Computed properties of Sr3Nb2SnO9 (P-3m1)

This crystal was built from Sr3Nb2TiO9 (P-3m1; itself made from SrNbO3 by substitution) by replacing Ti by Sn.

PBEsol: plane-wave DFT (VASP), gave the structure
SevenNet-l3i5: machine-learned potential, relaxed for itself

Computing times, on virtual CPUs of a shared server
Method | k-points | One run
PBEsol (VASP) | 7×7×5 | 3.6 min on 2 CPUs
SevenNet-l3i5 | n/a | under 1 s on 1 CPU
One run is the wall time to compute the 15-atom cell from scratch, at fixed geometry with those k-points, plus any analysis of its bands, orbitals and charges, which differs between methods.

A machine-learned potential finds that this structure, once disturbed, distorts and gains at least 15 meV per atom. The density of states is a broadened average over interpolated bands, and can be 20% or more from the value at the Fermi level itself.

The crystal is trigonal (P-3m1). Its primitive cell in extended XYZ format, in Å:
15
Lattice="0 2.8625 -4.958 0 2.8625 4.958 6.9654 0 0" pbc="T T T"
O 0 1.431 -2.479
O 2.311 2.862 3.292
O 2.311 4.282 0.833
O 2.311 1.443 0.833
O 4.654 2.862 -3.292
O 4.654 1.443 -0.833
O 4.654 4.282 -0.833
O 0 2.862 0
O 0 1.431 2.479
Sn 3.483 0 0
Sr 2.383 2.862 -1.653
Sr 4.583 2.862 1.653
Sr 0 0 0
Nb 1.097 2.862 1.653
Nb 5.868 2.862 -1.653

Property | Method and value
Formation energy (eV/atom) | PBEsol gives −2.710, SevenNet-l3i5 gives −2.532
Volume per atom (Å³) | PBEsol gives 13.18, SevenNet-l3i5 gives 13.84
Density of states within 0.4 eV of E_F (states/eV per atom) | PBEsol gives 0.27

It has no band gap in PBEsol, and the states at the Fermi level are mainly Nb d.

At 0 K, SevenNet-l3i5 finds it unstable, with imaginary vibration at the zone centre (down to 116i cm⁻¹).